Orthorhombic LaZrMn4 from first principles

This crystal was built from HoMn2 (Fd-3m) by replacing Ho by Zr, then making a 2 + 2 superlattice of Zr and La (001) planes.

The geometry is from PBEsol (VASP, 500 eV cutoff) under symmetry constraints.

Computing times, on virtual CPUs of a shared Intel Xeon server
Method | k-points | One run
PBEsol (VASP) | 6×6×4 | not given
PBEsol+DMFT (w2dynamics) | 8×8×6 | 13 min on 16 CPUs
One run is the wall time to compute the 12-atom cell from scratch, at fixed geometry with those k-points, plus any analysis of its bands, orbitals and charges, which differs between methods. DMFT's k-points and times are for primitive cells, which can have fewer atoms, and one run covers its bands and all the iterations of its loop.

The formation energy's elemental references include antiferromagnetic fcc Mn. The anisotropy is the energy with the spins across an axis, as a mean over such directions, less that with them along it. Here that axis is the orthorhombic axis of 7.24 Å. It is the spin-orbit part alone, with no dipolar or shape energy, for a perfectly ordered crystal at 0 K, from the magnetic force theorem on a finer k-mesh than the one listed (in the first method, 13×13×9). In tests on 17 metals, PBEsol gave the measured sign for 16, but came within a factor of two for only 10. Bulk LaZrMn4 (2 + 2 superlattice) was computed with parallel spins. At its relaxed geometry under PBEsol, one antiparallel start ends about 55 meV per magnetic atom higher, and no other order was tried.

data_LaZrMn4
_symmetry_space_group_name_H-M 'Pmma'
_symmetry_Int_Tables_number 51
_cell_length_a 5.162
_cell_length_b 4.847
_cell_length_c 7.235
_cell_angle_alpha 90
_cell_angle_beta 90
_cell_angle_gamma 90
loop_
_atom_site_label
_atom_site_fract_x
_atom_site_fract_y
_atom_site_fract_z
Mn1 0.25 0.2656 0.2233
Mn2 0 0.5 0.5
Mn3 0 0 0
La1 0.25 0 0.6145
Zr1 0.75 0.5 0.1223

Method | Formation energy (eV/atom) | Spin moment per atom (μB) | Volume per atom (Å³) | Magnetocrystalline anisotropy (positive for an easy axis), in meV/atom
PBEsol | 0.079 | 0.66 | 15.09 | −0.031

It has no band gap in PBEsol, and the states at the Fermi level are mainly Mn d. Dynamical mean-field theory (PBEsol+DMFT in w2dynamics; U = 6 eV and J = 0.76 eV on Mn d; no 4f states) describes the paramagnet at 600 K. Such results depend on U and J. The paramagnet is a bad metal, in which d electrons of Mn scatter too strongly to form quasiparticles, so it has no mass enhancement. It has unscreened d moments of up to 2.3 μB.

In PBEsol it is unstable against its elements.